Monoclinic FePd4Ni7 from first principles

This crystal was derived from Co5Ni7 (Cmmm) by replacing Co by Fe, then replacing 80% of the Fe by Pd in an ordered pattern.

Method
The geometry is from PBEsol (420 eV cutoff) under symmetry constraints. Single-point runs followed with the hybrid HSE06. Values from the machine-learned potential PET-OMat-S follow a separate relaxation.

Computing times, on virtual CPUs of a shared AMD EPYC server
Method | k-points | One run
PBEsol | 7×7×10 | 3.4 min on 2 CPUs
r2SCAN | 7×7×10 | 90 s on 4 CPUs
HSE06 | 7×7×10 | 4.8 min on 16 CPUs
PET-OMat-S | n/a | under 1 s on 1 CPU
One run is the wall time to compute the 12-atom cell from scratch, at fixed geometry with those k-points, plus any analysis of its bands, orbitals and charges, which differs between methods.

HSE06 tends to make a metal's bands too wide and its moments too large, so a GGA is often nearer to measurement. Bulk FePd4Ni7 was computed with parallel spins. At its relaxed geometry under PBEsol, the lower of two antiparallel starts ends about 25 meV per magnetic atom higher, and no other order was tried.

Structure
The crystal is monoclinic (P2/m). Its primitive cell in extended XYZ format, in Å:
12
Lattice="2.6403 -7.744 0 2.5284 7.7069 0 0 0 3.6093" pbc="T T T"
Pd 0 0 0
Pd 1.32 -3.872 1.805
Pd 2.698 -5.166 0
Pd 2.47 5.129 0
Fe 1.264 3.853 1.805
Ni 2.584 -0.019 0
Ni 2.584 -2.497 0
Ni 2.585 2.46 0
Ni 1.384 1.275 1.805
Ni 3.785 -1.312 1.805
Ni 1.365 -1.236 1.805
Ni 3.803 1.199 1.805

Properties
Property | Method and value
Formation energy (eV/atom) | PBEsol gives 0.018, PET-OMat-S gives 0.003
Spin moment per atom (μB) | PBEsol gives 0.74, HSE06 gives 0.90
Volume per atom (Å³) | PBEsol gives 12.01, PET-OMat-S gives 12.49
Bulk modulus (GPa) | PET-OMat-S gives 151

It has no band gap in PBEsol, and the states at the Fermi level are mainly Ni d. It has none in HSE06 either.

Stability
At 0 K, PBEsol finds no imaginary vibration at the zone centre. Its PBEsol energy of mixing from Fe5Ni7 and Pd5Ni7 in the Cmmm structure is −25 meV/atom.